Relaxed structures: Si3GeO8

Biaxial strain was applied to Si3GeO8 in the (0001) plane. Positive strain is tensile. Indices refer to the conventional cell of the ordered crystal (R-3). On the cubic axes of the simpler crystal in which Ge and Si aren't told apart, (0001) is of the type {111}. The atoms and the rest of the lattice relaxed, so that the only stress is the imposed one.

Si3GeO8 (R-3), -1.5% biaxial strain in the (0001) plane, relaxed in PBEsol (VASP):
{"group": "R-3", "cell": {"a": 6.37, "c": 7.727}, "sites": [["Ge", "3b", 0, 0, 0.5], ["O", "6c", 0, 0, 0.162], ["O", "18f", 0.0388, 0.2818, 0.6174], ["Si", "9d", 0, 0.5, 0.5]]}

Si3GeO8 (R-3), +1.5% biaxial strain in the (0001) plane, relaxed in PBEsol (VASP):
{"group": "R-3", "cell": {"a": 6.564, "c": 7.552}, "sites": [["Ge", "3b", 0, 0, 0.5], ["O", "6c", 0, 0, 0.1666], ["O", "18f", 0.039, 0.2853, 0.6169], ["Si", "9d", 0, 0.5, 0.5]]}

Si3GeO8 (R-3), +3% biaxial strain in the (0001) plane, relaxed in PBEsol (VASP):
{"group": "R-3", "cell": {"a": 6.661, "c": 7.45}, "sites": [["Ge", "3b", 0, 0, 0.5], ["O", "6c", 0, 0, 0.1709], ["O", "18f", 0.0392, 0.2881, 0.6165], ["Si", "9d", 0, 0.5, 0.5]]}

Si3GeO8 (R-3), +3% biaxial strain in the (0001) plane, other dimensions held, relaxed in PBEsol (VASP):
{"group": "R-3", "cell": {"a": 6.661, "c": 7.642}, "sites": [["Ge", "3b", 0, 0, 0.5], ["O", "6c", 0, 0, 0.1685], ["O", "18f", 0.0399, 0.2868, 0.617], ["Si", "9d", 0, 0.5, 0.5]]}
